Relaxed structures: Hf2ZrCr2N5

One point defect at a time was put into Hf2ZrCr2N5: N vacancy (next to 6 Cr); Cr vacancy. The perfect cell has 40 atoms. Its lattice was held, and the atoms relaxed.

Hf2ZrCr2N5 (R-3m), spin-polarized, relaxed in PBEsol:
{"group": "R-3m", "cell": {"a": 3.118, "c": 36.873}, "sites": [["Cr", "6c", 0, 0, 0.1974], ["Hf", "6c", 0, 0, 0.4062], ["N", "3b", 0, 0, 0.5], ["N", "6c", 0, 0, 0.1074], ["N", "6c", 0, 0, 0.2954], ["Zr", "3a", 0, 0, 0]]}

A neutral N vacancy (next to 6 Cr) in Hf2ZrCr2N5 (R-3m), 40-atom cell, spin-polarized, relaxed in PBEsol:
{"group": "R-3m", "cell": {"a": 6.236, "c": 36.873}, "sites": [["Cr", "6c", 0, 0, 0.3031], ["Cr", "18h", 0.0121, 0.506, 0.3022], ["Hf", "6c", 0, 0, 0.0931], ["Hf", "18h", 0.0015, 0.5007, 0.9067], ["N", "6c", 0, 0, 0.2046], ["N", "6c", 0, 0, 0.3917], ["N", "9e", 0, 0.5, 0], ["N", "18h", 0.0004, 0.5002, 0.7951], ["N", "18h", 0.0043, 0.5022, 0.6087], ["Zr", "3b", 0, 0, 0.5], ["Zr", "9d", 0, 0.5, 0.5]]}

A neutral Cr vacancy in Hf2ZrCr2N5 (R-3m), 40-atom cell, spin-polarized, relaxed in PBEsol (doubtful):
{"group": "R3m", "cell": {"a": 6.236, "c": 36.873}, "sites": [["Cr", "3a", 0, 0, 0.6893], ["Cr", "9b", 0.0049, 0.5025, 0.3044], ["Cr", "9b", 0.1699, 0.3398, 0.0289], ["Hf", "3a", 0, 0, 0.0946], ["Hf", "3a", 0, 0, 0.9051], ["Hf", "9b", 0.0053, 0.5027, 0.9089], ["Hf", "9b", 0.1668, 0.3337, 0.4267], ["N", "3a", 0, 0, 0.0001], ["N", "3a", 0, 0, 0.206], ["N", "3a", 0, 0, 0.3917], ["N", "3a", 0, 0, 0.608], ["N", "3a", 0, 0, 0.7951], ["N", "9b", 0.0057, 0.5029, 0.2049], ["N", "9b", 0.0147, 0.5073, 0.6058], ["N", "9b", 0.1675, 0.3351, 0.1284], ["N", "9b", 0.1679, 0.3358, 0.7264], ["N", "9b", 0.1756, 0.3512, 0.3347], ["Zr", "3a", 0, 0, 0.5001], ["Zr", "9b", 0.1678, 0.3355, 0.8333]]}
